Relaxed structures: MnAl

A uniaxial stress strained MnAl along [110]. Positive strain is tensile. The atoms and the rest of the lattice relaxed, so that the only stress is the imposed one.

MnAl (P4/mmm), spin-polarized, relaxed in PBEsol (VASP):
{"group": "P4/mmm", "cell": {"a": 2.732, "c": 3.415}, "sites": [["Al", "1d", 0.5, 0.5, 0.5], ["Mn", "1a", 0, 0, 0]]}

MnAl (P4/mmm), spin-polarized, relaxed in OFR2 (VASP):
{"group": "P4/mmm", "cell": {"a": 2.716, "c": 3.507}, "sites": [["Al", "1d", 0.5, 0.5, 0.5], ["Mn", "1a", 0, 0, 0]]}

MnAl (P4/mmm), -1.5% uniaxial strain along [110], spin-polarized, relaxed in PBEsol (VASP):
{"group": "Cmmm", "cell": {"a": 3.806, "b": 3.87, "c": 3.451}, "sites": [["Al", "2c", 0, 0.5, 0.5], ["Mn", "2a", 0, 0, 0]]}

MnAl (P4/mmm), -1.5% uniaxial strain along [110], spin-polarized, relaxed in r2SCAN (GPAW):
{"group": "Cmmm", "cell": {"a": 3.789, "b": 3.864, "c": 3.653}, "sites": [["Al", "2c", 0, 0.5, 0.5], ["Mn", "2a", 0, 0, 0]]}

MnAl (P4/mmm), -1.5% uniaxial strain along [110], spin-polarized, relaxed in OFR2 (VASP):
{"group": "Cmmm", "cell": {"a": 3.783, "b": 3.855, "c": 3.533}, "sites": [["Al", "2c", 0, 0.5, 0.5], ["Mn", "2a", 0, 0, 0]]}

MnAl (P4/mmm), +1.5% uniaxial strain along [110], spin-polarized, relaxed in PBEsol (VASP):
{"group": "Cmmm", "cell": {"a": 3.861, "b": 3.922, "c": 3.38}, "sites": [["Al", "2c", 0, 0.5, 0.5], ["Mn", "2a", 0, 0, 0]]}

MnAl (P4/mmm), +1.5% uniaxial strain along [110], spin-polarized, relaxed in r2SCAN (GPAW):
{"group": "Cmmm", "cell": {"a": 3.84, "b": 3.905, "c": 3.599}, "sites": [["Al", "2c", 0, 0.5, 0.5], ["Mn", "2a", 0, 0, 0]]}

MnAl (P4/mmm), +3% uniaxial strain along [110], spin-polarized, relaxed in PBEsol (VASP):
{"group": "Cmmm", "cell": {"a": 3.858, "b": 3.98, "c": 3.345}, "sites": [["Al", "2c", 0, 0.5, 0.5], ["Mn", "2a", 0, 0, 0]]}

MnAl (P4/mmm), +3% uniaxial strain along [110], spin-polarized, relaxed in r2SCAN (GPAW):
{"group": "Cmmm", "cell": {"a": 3.833, "b": 3.963, "c": 3.573}, "sites": [["Al", "2c", 0, 0.5, 0.5], ["Mn", "2a", 0, 0, 0]]}

MnAl (P4/mmm), +3% uniaxial strain along [110], other dimensions held, spin-polarized, relaxed in PBEsol (VASP):
{"group": "Cmmm", "cell": {"a": 3.864, "b": 3.98, "c": 3.415}, "sites": [["Al", "2c", 0, 0.5, 0.5], ["Mn", "2a", 0, 0, 0]]}

MnAl (P4/mmm), +3% uniaxial strain along [110], other dimensions held, spin-polarized, relaxed in r2SCAN (GPAW):
{"group": "Cmmm", "cell": {"a": 3.847, "b": 3.963, "c": 3.625}, "sites": [["Al", "2c", 0, 0.5, 0.5], ["Mn", "2a", 0, 0, 0]]}

MnAl (P4/mmm), +3% uniaxial strain along [110], other dimensions held, spin-polarized, relaxed in OFR2 (VASP):
{"group": "Cmmm", "cell": {"a": 3.841, "b": 3.956, "c": 3.506}, "sites": [["Al", "2c", 0, 0.5, 0.5], ["Mn", "2a", 0, 0, 0]]}
